Relaxed structures from a DFT study of Ta on Si's site in Si3N4 (P63/m)

They can include metastable forms and reference structures, such as a clean host or a free molecule. Learned potentials proposed many of the starting structures, and made any amorphous part.

A periodic cell (N48Si35Ta, net moment 1 μB), relaxed in DD-RSH-CAM:
84
Lattice="3.8028 -6.5866 5.8122 -7.6055 0 5.8122 -3.8028 -6.5866 -5.8122" pbc="T T T"
N -2.778 -8.764 -2.178
N -2.408 -4.595 -2.171
N -6.25 -6.422 -2.138
Si -4.005 -3.929 -2.065
N -1.118 -11.037 -0.988
Si -3.574 -9.291 -0.733
N -5.144 -8.552 -0.71
N -9 -6.812 -0.741
N -1.457 -6.763 -0.739
Si -6.223 -5.444 -0.705
Si -1.577 -5.038 -0.724
N -1.376 -1.963 -0.736
N -4.808 -4.44 -0.641
Ta -0.421 -10.466 0.729
N -2.678 -8.867 0.729
N -7.588 -8.78 0.713
N 0.023 -8.561 0.729
Si -6 -8.105 0.731
Si -8.974 -7.741 0.723
Si -1.399 -7.651 0.731
N -6.2 -6.387 0.747
N -2.4 -4.59 0.741
N -3.794 -2.197 0.733
Si -2.202 -1.52 0.727
Si -3.995 -3.914 0.77
Si -2.474 -12.054 2.225
Si -5.406 -11.673 2.166
N -3.828 -10.995 2.171
Si -3.579 -9.293 2.188
N -5.147 -8.547 2.175
N -8.998 -6.807 2.189
N -1.468 -6.766 2.202
Si -6.218 -5.431 2.188
Si 1.397 -5.412 2.166
Si -9.18 -5.083 2.183
Si -1.577 -5.042 2.195
N -7.594 -4.392 2.192
N -4.81 -4.42 2.197
N 0.014 -4.379 2.186
Si -7.393 -2.678 2.18
Si 0.219 -2.664 2.177
N -1.367 -1.963 2.185
N -1.119 -11.053 2.441
Si -7.797 -10.496 3.524
N -6.222 -11.214 3.615
N -7.588 -8.781 3.626
N -2.785 -8.774 3.637
N -0.011 -8.802 3.643
Si -5.996 -8.098 3.631
Si 1.579 -8.122 3.616
Si -1.389 -7.75 3.634
Si -8.981 -7.745 3.637
N -6.191 -6.377 3.638
N 1.349 -6.414 3.585
N -2.417 -4.6 3.64
Si -4 -3.91 3.626
N -6.582 -2.174 3.627
N -3.79 -2.208 3.624
Si -2.204 -1.536 3.649
Si -5.169 -1.168 3.625
Si 1.333 -5.463 5.038
Si -5.379 -11.678 5.076
N -3.793 -10.983 5.077
Si -3.591 -9.271 5.088
N -5.164 -8.544 5.085
N -1.412 -6.805 5.086
Si -6.207 -5.403 5.073
Si -1.602 -5.081 5.085
N -7.592 -4.375 5.088
N -4.812 -4.39 5.056
N -0.023 -4.407 5.085
Si -7.391 -2.659 5.081
N -6.189 -11.285 6.534
N -2.782 -8.773 6.539
Si -5.967 -8.031 6.532
Si -1.38 -7.757 6.536
N 1.438 -6.373 6.536
N -6.13 -6.321 6.521
N -2.433 -4.631 6.527
Si -4.002 -3.905 6.493
N -6.585 -2.162 6.535
N -4.811 -4.395 7.917
N -5.17 -8.549 7.982
N -1.402 -6.807 7.983

A periodic cell (N48Si35Ta, charge -1), relaxed in DD-RSH-CAM:
84
Lattice="3.8028 -6.5866 5.8122 -7.6055 0 5.8122 -3.8028 -6.5866 -5.8122" pbc="T T T"
N -2.79 -8.752 -2.178
N -6.267 -6.397 -2.19
N -2.392 -4.583 -2.155
Si -3.981 -3.914 -2.035
N -1.068 -11.039 -1.053
Si -6.24 -5.443 -0.751
Si -3.594 -9.284 -0.732
N -5.157 -8.527 -0.719
N -9.024 -6.803 -0.743
N -1.466 -6.759 -0.74
Si -1.572 -5.036 -0.718
N -1.389 -1.998 -0.732
N -4.814 -4.452 -0.633
Ta -0.557 -10.473 0.726
N -2.687 -8.856 0.727
N -7.598 -8.77 0.704
N -0.008 -8.562 0.73
Si -6.012 -8.087 0.722
Si -8.989 -7.732 0.721
Si -1.406 -7.647 0.733
N -6.226 -6.373 0.732
N -2.405 -4.596 0.748
N -3.829 -2.241 0.742
Si -2.234 -1.584 0.729
Si -4.016 -3.946 0.779
Si -2.416 -11.982 2.093
Si -5.391 -11.671 2.16
N -3.832 -10.981 2.166
Si -3.592 -9.289 2.183
N -5.154 -8.524 2.169
N -9.017 -6.795 2.186
N -1.481 -6.763 2.208
Si -6.248 -5.426 2.183
Si 1.407 -5.416 2.209
Si -9.219 -5.067 2.167
Si -1.576 -5.039 2.203
N -7.622 -4.385 2.188
N -4.825 -4.438 2.208
N 0.016 -4.382 2.188
Si -7.419 -2.671 2.182
Si 0.211 -2.67 2.182
N -1.384 -1.998 2.188
N -1.062 -11.068 2.501
Si -7.769 -10.48 3.492
N -6.204 -11.198 3.598
N -7.59 -8.761 3.601
N -2.799 -8.769 3.637
Si -6.003 -8.083 3.629
Si 1.571 -8.082 3.637
Si -8.991 -7.737 3.633
Si -1.396 -7.747 3.641
N -6.207 -6.366 3.643
N 1.358 -6.385 3.638
N -2.428 -4.603 3.642
Si -4.007 -3.908 3.626
N -6.594 -2.174 3.628
N -3.803 -2.204 3.622
Si -2.219 -1.5 3.633
Si -5.179 -1.161 3.623
N -0.013 -8.784 3.67
Si -5.411 -11.663 5.087
N -3.815 -10.978 5.081
Si -3.609 -9.269 5.088
N -5.182 -8.535 5.087
N -1.438 -6.807 5.093
Si -6.207 -5.407 5.091
Si -1.598 -5.08 5.084
N -7.587 -4.379 5.102
N -4.815 -4.391 5.055
N -0.036 -4.392 5.077
Si -7.399 -2.663 5.083
Si 1.389 -5.383 5.172
N -6.25 -11.278 6.531
N -2.804 -8.772 6.541
Si -6 -8.039 6.542
Si -1.391 -7.765 6.537
N 1.373 -6.479 6.535
N -6.134 -6.322 6.542
N -2.433 -4.623 6.524
Si -4.001 -3.899 6.485
N -6.594 -2.16 6.538
N -4.81 -4.382 7.901
N -5.19 -8.539 7.993
N -1.428 -6.81 7.979

A periodic cell (N48Si35Ta, charge -2, net moment 1 μB), relaxed in DD-RSH-CAM:
84
Lattice="3.8028 -6.5866 5.8122 -7.6055 0 5.8122 -3.8028 -6.5866 -5.8122" pbc="T T T"
N -2.799 -8.749 -2.176
N -6.324 -6.399 -2.192
N -2.35 -4.549 -2.144
Si -3.973 -3.969 -2.066
N -1.022 -11.169 -1.069
Si -6.251 -5.447 -0.768
Si -3.608 -9.279 -0.732
N -5.172 -8.52 -0.722
N -9.039 -6.793 -0.736
N -1.478 -6.747 -0.743
Si -1.562 -5.025 -0.716
N -1.398 -1.999 -0.733
N -4.811 -4.475 -0.642
Ta -0.602 -10.392 0.727
N -7.609 -8.766 0.706
N -2.712 -8.822 0.72
N 0.001 -8.499 0.732
Si -6.023 -8.08 0.721
Si -8.998 -7.72 0.726
Si -1.415 -7.631 0.732
N -6.237 -6.369 0.731
N -2.403 -4.593 0.749
N -3.844 -2.259 0.738
Si -2.253 -1.592 0.726
Si -4.024 -3.961 0.768
Si -2.393 -11.953 2.031
Si -5.382 -11.663 2.164
N -3.831 -10.968 2.17
Si -3.599 -9.282 2.177
N -5.167 -8.517 2.17
N -9.02 -6.789 2.192
N -1.502 -6.756 2.212
Si -6.254 -5.427 2.183
Si 1.406 -5.417 2.225
Si -9.228 -5.048 2.162
Si -1.58 -5.035 2.207
N -4.823 -4.45 2.207
N -7.614 -4.38 2.197
N 0.012 -4.379 2.188
Si -7.418 -2.668 2.184
Si 0.2 -2.666 2.184
N -1.396 -1.998 2.188
N -0.953 -11.262 2.507
Si -7.77 -10.514 3.523
N -6.181 -11.175 3.596
N -7.606 -8.775 3.618
N -2.801 -8.772 3.631
Si -6.018 -8.092 3.636
Si 1.551 -8.089 3.631
Si -1.393 -7.758 3.633
Si -8.996 -7.736 3.638
N -6.215 -6.368 3.647
N 1.303 -6.4 3.633
N -2.434 -4.599 3.642
Si -4.011 -3.905 3.623
N -6.595 -2.168 3.632
N -3.814 -2.204 3.619
Si -2.236 -1.483 3.629
Si -5.182 -1.147 3.628
N -0.029 -8.818 3.65
Si -5.422 -11.639 5.102
N -3.813 -10.972 5.082
Si -3.609 -9.269 5.086
N -5.174 -8.521 5.086
N -1.451 -6.812 5.087
Si -6.2 -5.403 5.096
Si -1.602 -5.081 5.083
N -7.576 -4.372 5.114
N -4.811 -4.386 5.056
N -0.051 -4.383 5.069
Si -7.405 -2.655 5.085
Si 1.39 -5.368 5.212
N -6.229 -11.228 6.537
N -2.804 -8.769 6.541
Si -5.993 -8.026 6.544
Si -1.39 -7.763 6.536
N 1.295 -6.513 6.528
N -6.109 -6.306 6.545
N -2.434 -4.622 6.525
Si -4.003 -3.898 6.495
N -6.603 -2.152 6.542
N -4.81 -4.38 7.909
N -5.183 -8.527 7.994
N -1.444 -6.807 7.978

A periodic cell (N48Si35Ta, charge -3), relaxed in DD-RSH-CAM:
84
Lattice="3.8028 -6.5866 5.8122 -7.6055 0 5.8122 -3.8028 -6.5866 -5.8122" pbc="T T T"
N -2.831 -8.716 -2.214
N -6.339 -6.415 -2.166
N -2.27 -4.509 -2.118
Si -3.929 -4.067 -2.084
N -1.106 -11.03 -0.915
Si -3.651 -9.244 -0.773
N -1.44 -6.722 -0.754
N -5.229 -8.55 -0.741
N -9.046 -6.778 -0.734
Si -6.267 -5.45 -0.742
Si -1.519 -5.016 -0.7
N -4.799 -4.489 -0.656
N -1.387 -1.984 -0.746
N -2.751 -8.716 0.566
N -7.635 -8.765 0.685
N 0.031 -8.501 0.693
Si -8.996 -7.711 0.723
Si -1.397 -7.643 0.707
N -6.247 -6.37 0.724
N -3.833 -2.232 0.714
Si -2.243 -1.553 0.705
Si -6.011 -8.104 0.773
N -2.39 -4.585 0.753
Si -4.01 -3.945 0.755
Ta -0.682 -10.353 0.96
Si -2.354 -12.011 2.113
Si -2.856 -9.634 2.078
Si -5.393 -11.63 2.205
N -3.813 -11.054 2.24
N -5.234 -8.542 2.163
N -9.015 -6.773 2.184
N -1.452 -6.766 2.203
Si -6.234 -5.443 2.182
Si 1.404 -5.407 2.196
Si -1.578 -5.051 2.211
Si -9.2 -5.033 2.165
N -7.58 -4.375 2.201
N -4.809 -4.441 2.195
N 0.009 -4.37 2.193
Si -7.4 -2.668 2.166
Si 0.185 -2.645 2.165
N -1.417 -1.983 2.171
N -0.69 -11.644 2.514
N -6.245 -11.198 3.64
Si -7.814 -10.477 3.608
N 0.003 -8.883 3.605
N -7.632 -8.758 3.644
N -2.76 -8.792 3.65
Si -6 -8.105 3.567
Si 1.568 -8.129 3.604
Si -1.371 -7.803 3.611
Si -9.003 -7.721 3.632
N 1.337 -6.407 3.616
N -2.432 -4.607 3.647
Si -4.01 -3.907 3.628
N -6.595 -2.161 3.627
N -3.834 -2.204 3.601
Si -2.256 -1.501 3.633
Si -5.191 -1.132 3.625
N -6.209 -6.356 3.651
Si -3.62 -9.254 5.043
Si -5.429 -11.615 5.128
N -3.813 -10.963 5.084
N -5.172 -8.506 5.061
N -1.409 -6.816 5.069
Si -6.184 -5.406 5.087
Si 1.345 -5.411 5.106
Si -1.606 -5.086 5.098
N -7.544 -4.356 5.138
N -4.795 -4.389 5.071
N -0.051 -4.379 5.076
Si -7.394 -2.644 5.08
N -2.802 -8.767 6.522
Si -5.973 -8.035 6.511
Si -1.401 -7.753 6.53
N 1.361 -6.454 6.496
N -6.101 -6.305 6.541
N -2.441 -4.636 6.542
Si -4.003 -3.887 6.527
N -6.613 -2.133 6.535
N -6.19 -11.159 6.561
N -5.158 -8.515 7.975
N -1.456 -6.797 7.976
N -4.814 -4.377 7.96

A periodic cell (N48Si35Ta, charge -4, net moment 1 μB), relaxed in DD-RSH-CAM:
84
Lattice="3.8028 -6.5866 5.8122 -7.6055 0 5.8122 -3.8028 -6.5866 -5.8122" pbc="T T T"
N -2.782 -8.701 -2.177
N -6.227 -6.383 -2.157
Si -3.993 -3.931 -2.136
N -2.411 -4.605 -1.959
N -1.164 -10.942 -0.921
N -8.866 -6.702 -0.825
Si -3.574 -9.238 -0.72
N -5.171 -8.521 -0.71
N -1.355 -6.815 -0.662
Si -6.239 -5.391 -0.721
N -4.81 -4.398 -0.652
N -1.346 -1.931 -0.721
Si -1.554 -5.103 -0.619
Ta 0.24 -11.103 0.745
N -7.657 -8.677 0.712
N -2.773 -8.741 0.732
Si -6.082 -8.062 0.734
Si -1.278 -7.826 0.75
Si -9.346 -7.374 0.744
N -6.18 -6.325 0.742
N -3.758 -2.194 0.73
Si -2.177 -1.463 0.731
N 0.101 -8.76 0.767
N -10.741 -6.273 0.769
N -2.403 -4.631 0.811
Si -3.984 -3.916 0.758
N -3.844 -10.958 2.132
Si -2.446 -11.974 2.217
Si -3.587 -9.25 2.17
N -5.167 -8.507 2.171
N -1.378 -6.809 2.192
Si -6.252 -5.398 2.197
Si 1.421 -5.395 2.18
Si -1.562 -5.095 2.219
N -4.815 -4.391 2.195
N 0.009 -4.383 2.217
Si 0.23 -2.66 2.188
Si -7.359 -2.633 2.201
N -1.359 -1.944 2.188
N -8.834 -6.702 2.307
Si -9.266 -4.953 2.283
N -7.58 -4.322 2.257
N -1.169 -10.938 2.401
N -6.242 -11.19 3.445
Si -7.807 -10.487 3.613
N -7.564 -8.77 3.65
N -2.789 -8.71 3.627
Si -5.994 -8.081 3.639
Si 1.6 -8.093 3.631
Si -1.349 -7.755 3.629
N 1.362 -6.384 3.61
N -2.438 -4.637 3.63
Si -4.006 -3.894 3.626
N -3.77 -2.197 3.594
Si -2.197 -1.495 3.648
Si -5.124 -1.113 3.638
N 0.026 -8.785 3.681
Si -8.924 -7.714 3.655
N -6.151 -6.348 3.65
N -6.547 -2.135 3.657
Si -5.47 -11.536 5.002
N -3.783 -10.917 5.022
Si -3.573 -9.229 5.081
N -5.121 -8.475 5.088
N -1.394 -6.791 5.078
Si -6.188 -5.401 5.097
Si 1.358 -5.389 5.051
Si -1.611 -5.061 5.074
N -7.584 -4.385 5.131
N -4.818 -4.355 5.063
N -0.047 -4.367 5.076
Si -7.371 -2.665 5.104
N -2.752 -8.743 6.54
Si -5.999 -8.08 6.549
Si -1.338 -7.746 6.526
N -6.13 -6.331 6.541
N 1.354 -6.339 6.538
N -2.473 -4.602 6.47
Si -4.043 -3.774 6.517
N -6.549 -2.259 6.552
N -1.38 -6.793 7.95
Si -1.611 -5.064 7.892
N -4.825 -4.351 7.941
N -5.11 -8.472 8.01

A periodic cell (N48Si35Ta, charge -5), relaxed in DD-RSH-CAM:
84
Lattice="3.8028 -6.5866 5.8122 -7.6055 0 5.8122 -3.8028 -6.5866 -5.8122" pbc="T T T"
N -3.462 -6.191 -4.892
N -2.765 -8.712 -2.191
N -6.264 -6.387 -2.168
N -2.336 -4.606 -1.909
N -1.19 -10.897 -0.905
N -9.035 -6.695 -0.763
Si -3.547 -9.25 -0.73
N -5.111 -8.49 -0.733
N -1.338 -6.831 -0.669
Si -6.201 -5.374 -0.744
N -4.756 -4.424 -0.731
N -1.339 -1.929 -0.723
Si -1.513 -5.122 -0.585
N -7.48 -8.808 0.701
N -2.755 -8.751 0.727
Si -6.022 -8.075 0.73
Si -1.274 -7.824 0.747
N -6.162 -6.323 0.725
Si -3.971 -3.944 0.699
N -3.747 -2.218 0.723
Si -2.18 -1.468 0.729
Ta 0.272 -10.933 0.837
N 0.133 -8.717 0.761
Si -9.713 -7.161 0.781
N -2.382 -4.646 0.822
N -3.906 -10.975 2.114
Si -2.509 -11.98 2.196
Si -3.55 -9.286 2.177
N -5.1 -8.477 2.182
N -1.368 -6.819 2.196
Si -6.234 -5.397 2.178
Si -1.552 -5.105 2.231
N -4.792 -4.397 2.17
N 0.018 -4.384 2.219
Si 0.223 -2.661 2.192
Si -7.34 -2.642 2.205
N -1.373 -1.961 2.193
N -8.92 -6.693 2.271
Si -9.276 -4.909 2.31
N -7.562 -4.325 2.27
N -1.353 -10.839 2.378
N -6.255 -11.186 3.443
Si -0.094 -10.554 3.458
Si -7.813 -10.478 3.631
N -7.554 -8.755 3.639
N 0.053 -8.796 3.648
N -2.777 -8.712 3.636
Si -5.975 -8.08 3.622
Si 1.609 -8.09 3.628
Si -1.323 -7.789 3.63
Si -8.923 -7.71 3.622
N 1.384 -6.379 3.611
N -6.156 -6.347 3.641
N -2.426 -4.647 3.637
Si -3.994 -3.893 3.616
N -3.773 -2.191 3.616
N -6.543 -2.16 3.671
Si -2.196 -1.494 3.654
Si -5.14 -1.12 3.694
Si -5.506 -11.493 5.021
N -3.783 -10.925 5.015
N -4.796 -4.37 5.049
Si -3.557 -9.24 5.079
N -5.106 -8.47 5.085
N -1.365 -6.826 5.074
Si -6.162 -5.398 5.09
Si 1.37 -5.383 5.061
Si -1.598 -5.106 5.075
N -0.049 -4.376 5.073
Si -7.371 -2.671 5.113
N -7.552 -4.387 5.168
N -2.739 -8.756 6.543
Si -5.961 -8.049 6.547
Si -1.319 -7.766 6.539
N 1.293 -6.358 6.529
N -6.096 -6.317 6.542
N -2.49 -4.754 6.464
Si -3.982 -3.824 6.514
N -6.579 -2.201 6.558
Si -1.643 -5.111 7.9
N -4.812 -4.35 7.943
N -5.084 -8.461 8.007
N -1.382 -6.831 7.986
Si -6.165 -5.384 7.998

A periodic cell (N48Si35Ta, charge -1, net moment 2 μB), relaxed in DD-RSH-CAM:
84
Lattice="3.8028 -6.5866 5.8122 -7.6055 0 5.8122 -3.8028 -6.5866 -5.8122" pbc="T T T"
N -2.791 -8.759 -2.177
N -2.39 -4.567 -2.166
N -6.305 -6.434 -2.13
Si -4.013 -3.972 -2.093
N -1.105 -11.139 -1.021
Si -3.58 -9.297 -0.731
N -5.153 -8.55 -0.708
N -9.021 -6.8 -0.734
N -1.487 -6.746 -0.745
Si -6.239 -5.443 -0.713
Si -1.58 -5.024 -0.728
N -1.391 -1.962 -0.739
N -4.81 -4.457 -0.642
Ta -0.516 -10.334 0.726
N -2.678 -8.86 0.727
N -7.599 -8.771 0.715
N 0.04 -8.452 0.735
Si -6.01 -8.1 0.734
Si -8.988 -7.726 0.728
Si -1.406 -7.624 0.73
N -6.213 -6.384 0.749
N -2.402 -4.578 0.742
N -3.811 -2.207 0.73
Si -2.222 -1.522 0.724
Si -4.008 -3.922 0.762
Si -2.468 -12.059 2.217
Si -5.407 -11.667 2.17
N -3.831 -10.995 2.163
Si -3.583 -9.297 2.186
N -5.155 -8.544 2.177
N -9.01 -6.796 2.193
N -1.51 -6.753 2.209
Si -6.234 -5.429 2.19
Si 1.399 -5.404 2.177
Si -9.213 -5.058 2.163
Si -1.586 -5.032 2.199
N -7.601 -4.388 2.199
N -4.815 -4.428 2.197
N 0.007 -4.374 2.186
Si -7.399 -2.678 2.182
Si 0.208 -2.659 2.18
N -1.382 -1.963 2.187
N -1.08 -11.18 2.464
N -6.209 -11.196 3.611
Si -7.802 -10.524 3.555
N -7.603 -8.789 3.643
N -2.792 -8.78 3.633
N -0.033 -8.826 3.629
Si -6.01 -8.102 3.639
Si 1.554 -8.133 3.606
Si -1.395 -7.757 3.626
Si -8.991 -7.741 3.64
N -6.202 -6.375 3.643
N 1.291 -6.432 3.573
N -2.425 -4.588 3.643
Si -4.01 -3.905 3.624
N -6.586 -2.171 3.631
N -3.805 -2.206 3.621
Si -5.178 -1.154 3.632
Si -2.22 -1.533 3.652
Si 1.33 -5.469 5.039
Si -5.412 -11.652 5.102
N -3.802 -10.98 5.077
Si -3.596 -9.274 5.087
N -5.156 -8.524 5.083
N -1.433 -6.808 5.082
Si -6.205 -5.393 5.076
Si -1.611 -5.081 5.086
N -7.592 -4.368 5.096
N -4.814 -4.377 5.054
N -0.036 -4.408 5.083
Si -7.402 -2.65 5.082
N -6.204 -11.232 6.538
N -2.786 -8.776 6.539
Si -5.954 -8.005 6.534
Si -1.389 -7.756 6.535
N 1.377 -6.395 6.533
N -6.092 -6.291 6.523
N -2.441 -4.627 6.528
Si -4.009 -3.899 6.501
N -6.597 -2.154 6.538
N -4.814 -4.383 7.922
N -5.162 -8.531 7.984
N -1.422 -6.805 7.982

A periodic cell (N48Si35Ta, charge -1, net moment 2 μB), relaxed in HSE06:
84
Lattice="3.8028 -6.5866 5.8122 -7.6055 0 5.8122 -3.8028 -6.5866 -5.8122" pbc="T T T"
N -2.786 -8.757 -2.177
N -2.389 -4.564 -2.164
N -6.305 -6.435 -2.137
Si -4.012 -3.97 -2.091
N -1.104 -11.138 -1.019
Si -3.576 -9.298 -0.732
N -5.149 -8.55 -0.709
N -9.022 -6.791 -0.734
N -1.487 -6.744 -0.742
Si -6.244 -5.447 -0.717
Si -1.58 -5.021 -0.725
N -1.385 -1.966 -0.741
N -4.814 -4.462 -0.643
Ta -0.539 -10.318 0.727
N -2.679 -8.861 0.727
N -7.601 -8.769 0.714
N 0.045 -8.463 0.737
Si -6.008 -8.103 0.733
Si -8.986 -7.718 0.728
Si -1.401 -7.63 0.731
N -6.217 -6.387 0.745
N -2.404 -4.576 0.743
N -3.81 -2.211 0.73
Si -2.219 -1.532 0.723
Si -4.012 -3.925 0.762
Si -2.47 -12.06 2.207
Si -5.41 -11.663 2.168
N -3.832 -10.995 2.162
Si -3.579 -9.299 2.187
N -5.152 -8.544 2.176
N -9.011 -6.789 2.194
N -1.51 -6.751 2.208
Si -6.24 -5.434 2.189
Si 1.398 -5.409 2.181
Si -9.222 -5.05 2.16
Si -1.588 -5.029 2.2
N -7.606 -4.389 2.197
N -4.822 -4.431 2.196
N 0.009 -4.376 2.187
Si -7.391 -2.68 2.183
Si 0.214 -2.66 2.18
N -1.377 -1.967 2.186
N -1.079 -11.179 2.462
N -6.21 -11.192 3.611
Si -7.802 -10.519 3.555
N -7.602 -8.785 3.641
N -2.786 -8.78 3.633
N -0.031 -8.826 3.632
Si -6.006 -8.106 3.639
Si 1.558 -8.137 3.606
Si -1.391 -7.755 3.625
Si -8.987 -7.735 3.641
N -6.204 -6.379 3.643
N 1.291 -6.433 3.58
N -2.429 -4.585 3.643
Si -4.015 -3.904 3.621
N -6.58 -2.169 3.632
N -3.805 -2.205 3.62
Si -2.216 -1.536 3.65
Si -5.175 -1.148 3.633
Si 1.329 -5.469 5.047
Si -5.422 -11.643 5.105
N -3.807 -10.982 5.077
Si -3.59 -9.277 5.086
N -5.15 -8.528 5.083
N -1.433 -6.806 5.082
Si -6.206 -5.4 5.078
Si -1.614 -5.078 5.086
N -7.589 -4.369 5.098
N -4.82 -4.377 5.053
N -0.039 -4.409 5.083
Si -7.395 -2.651 5.083
N -6.228 -11.221 6.538
N -2.781 -8.776 6.539
Si -5.948 -8.013 6.534
Si -1.384 -7.753 6.535
N 1.379 -6.407 6.532
N -6.087 -6.297 6.526
N -2.447 -4.625 6.528
Si -4.015 -3.897 6.499
N -6.592 -2.151 6.539
N -4.817 -4.382 7.924
N -5.154 -8.534 7.985
N -1.421 -6.801 7.981
